Relaxed structures: Na2WO4

In Na2WO4, every Na atom was replaced by Li or K. Each began in the structure of Na2WO4, and the atoms and the lattice relaxed within its symmetry.

Na2WO4 (Fd-3m), relaxed in r2SCAN (VASP):
{"group": "Fd-3m", "origin": 2, "cell": {"a": 9.084}, "sites": [["Na", "16c", 0, 0, 0], ["O", "32e", 0.011, 0.011, 0.739], ["W", "8b", 0.125, 0.125, 0.625]]}

Na2WO4 (Fd-3m), relaxed in LDA (Quantum ESPRESSO):
{"group": "Fd-3m", "origin": 2, "cell": {"a": 8.959}, "sites": [["Na", "16c", 0, 0, 0], ["O", "32e", 0.0099, 0.0099, 0.7401], ["W", "8b", 0.125, 0.125, 0.625]]}

Li2WO4 (Fd-3m), relaxed in r2SCAN (VASP):
{"group": "Fd-3m", "origin": 2, "cell": {"a": 8.437}, "sites": [["Li", "16c", 0, 0, 0], ["O", "32e", 0.0023, 0.0023, 0.7477], ["W", "8b", 0.125, 0.125, 0.625]]}

K2WO4 (Fd-3m), relaxed in r2SCAN (VASP):
{"group": "Fd-3m", "origin": 2, "cell": {"a": 9.96}, "sites": [["K", "16c", 0, 0, 0], ["O", "32e", 0.0209, 0.0209, 0.729], ["W", "8b", 0.125, 0.125, 0.625]]}

K2WO4 (Fd-3m), relaxed in PBEsol (VASP):
{"group": "Fd-3m", "origin": 2, "cell": {"a": 9.932}, "sites": [["K", "16c", 0, 0, 0], ["O", "32e", 0.0205, 0.0205, 0.7295], ["W", "8b", 0.125, 0.125, 0.625]]}

K2WO4 (Fd-3m), relaxed in LDA (Quantum ESPRESSO):
{"group": "Fd-3m", "origin": 2, "cell": {"a": 9.72}, "sites": [["K", "16c", 0, 0, 0], ["O", "32e", 0.0189, 0.0189, 0.7311], ["W", "8b", 0.125, 0.125, 0.625]]}
